Relaxed structures: Na6MnTe4

In Na6MnTe4, the spins of the Mn atoms were started parallel, alternating in sign from one plane of Mn to the next, or absent. The atoms, the lattice and the sizes of the moments relaxed in each state.

Na6MnTe4 (P63mc), spins ferromagnetic, relaxed in PBEsol (VASP):
{"group": "P6_3mc", "cell": {"a": 9.986, "c": 7.582}, "sites": [["Mn", "2b", "1/3", "2/3", 0.2498], ["Na", "6c", 0.0507, 0.5254, 0.8698], ["Na", "6c", 0.1498, 0.2996, 0.5468], ["Te", "2b", "1/3", "2/3", 0.6051], ["Te", "6c", 0.186, 0.3719, 0.1407]]}

Na6MnTe4 (P63mc), spins alternating (0001) planes, relaxed in PBEsol (VASP):
{"group": "P6_3mc", "cell": {"a": 9.987, "c": 7.574}, "sites": [["Mn", "2b", "1/3", "2/3", 0.2511], ["Na", "6c", 0.0505, 0.5252, 0.6303], ["Na", "6c", 0.1498, 0.2995, 0.9527], ["Te", "2b", "1/3", "2/3", 0.8955], ["Te", "6c", 0.186, 0.3719, 0.3592]]}

Na6MnTe4 (P63mc), no spin, relaxed in PBEsol (VASP):
{"group": "P6_3mc", "cell": {"a": 9.917, "c": 7.41}, "sites": [["Mn", "2b", "1/3", "2/3", 0.2447], ["Na", "6c", 0.0461, 0.523, 0.8646], ["Na", "6c", 0.1458, 0.2916, 0.5565], ["Te", "2b", "1/3", "2/3", 0.5847], ["Te", "6c", 0.1929, 0.3858, 0.1447]]}
